Crystal record: Ti3Co2PtGe3 (R32)

Ti3Co2PtGe3 was built from TiIrGe (P-6m2) by replacing Ir by Pt, then replacing 66.7% of the Pt by Co in an ordered pattern.

The geometry is from r2SCAN (our DFT code, 500 eV cutoff) under symmetry constraints. Values from the hybrid HSEsol (our DFT code), PBEsol (our DFT code) and the machine-learned potential PET-OMat-S follow a separate relaxation.

Computing times, on virtual CPUs of a shared Intel Xeon server
Method | k-points | One run
r2SCAN (our DFT code) | 6×6×6 | 3.3 min on 2 CPUs
PBEsol (our DFT code) | 6×6×6 | 2.4 min on 2 CPUs
SCAN+rVV10 (VASP) | 6×6×6 | not given
HSEsol (our DFT code) | 6×6×6 | 3.5 min on 12 CPUs
RPA@PBEsol (VASP) | n/a | not given
PET-OMat-S | n/a | under 1 s on 1 CPU
PBEsol+DMFT (w2dynamics) | 8×8×8 | not given
One run is the wall time to compute the 9-atom cell from scratch, at fixed geometry with those k-points, plus any analysis of its bands, orbitals and charges, which differs between methods. The RPA's time for a cell covers about twenty starts of its program, on the primitive cell and several k-meshes, which count as one run. DMFT's k-points and times are for primitive cells, which can have fewer atoms, and one run covers its bands and all the iterations of its loop.

r2SCAN tends to overstate a metal's moments. HSEsol tends to make a metal's bands too wide and its moments too large, so a GGA is often nearer to measurement. HSEsol is HSE06's screened hybrid on PBEsol in place of PBE. The density of states is a broadened average over interpolated bands, and can be 20% or more from the value at the Fermi level itself. The spins were started parallel, and another order may lie lower.

data_Ti3Co2PtGe3
_symmetry_space_group_name_H-M 'R32'
_symmetry_Int_Tables_number 155
_cell_length_a 7.143
_cell_length_b 7.143
_cell_length_c 8.727
_cell_angle_alpha 90
_cell_angle_beta 90
_cell_angle_gamma 120
loop_
_atom_site_label
_atom_site_fract_x
_atom_site_fract_y
_atom_site_fract_z
Ti1 0 0.6747 0.5
Ge1 0 0.3441 0
Pt1 0 0 0
Co1 0 0 0.3263

Property | r2SCAN | HSEsol | PBEsol | PET-OMat-S
Formation energy (eV/atom) | −0.596 | n/a | −0.665 | −0.607
Spin moment per atom (μB) | 0.27 | 0.29 | 0.06 | n/a
Volume per atom (Å³) | 14.28 | 13.92 | 13.82 | 14.36
Bulk modulus (GPa) | n/a | n/a | 181 | 160
Density of states within 0.4 eV of E_F (states/eV per atom) | 0.51 | 0.30 | 0.74 | n/a
Shear modulus (GPa) | n/a | n/a | 81 | 68

It has no band gap in r2SCAN, and the states at the Fermi level are mainly Ti d and Co d. It has none in HSEsol either. Dynamical mean-field theory (PBEsol+DMFT in w2dynamics; U = 7.3 eV and J = 0.88 eV on Co d; U = 3.7 eV and J = 0.57 eV on Ti d) describes the paramagnet at 600 K. Such results depend on U and J. The paramagnet is a Fermi liquid. It has a mass enhancement of 1.4 and no large unscreened d moment.

At 0 K, r2SCAN finds no imaginary vibration at the zone centre. Its r2SCAN energy of mixing from TiPtGe and TiCoGe in the P-6m2 structure is −12 meV/atom. The RPA's numerical error is about 5 meV per atom in a crystal with a clear gap and 15 in one without, or at times three times that, so it doesn't resolve smaller differences. Its formation energies count from magnetic elements whose own energies can be 0.1 to 0.2 eV per atom off. In RPA@PBEsol (VASP), at the r2SCAN geometry and so with some strain energy, this crystal's formation energy from the elements is −0.588 eV/atom, and its energy of mixing from TiPtGe and TiCoGe in the P-6m2 structure is 3.5 meV/atom.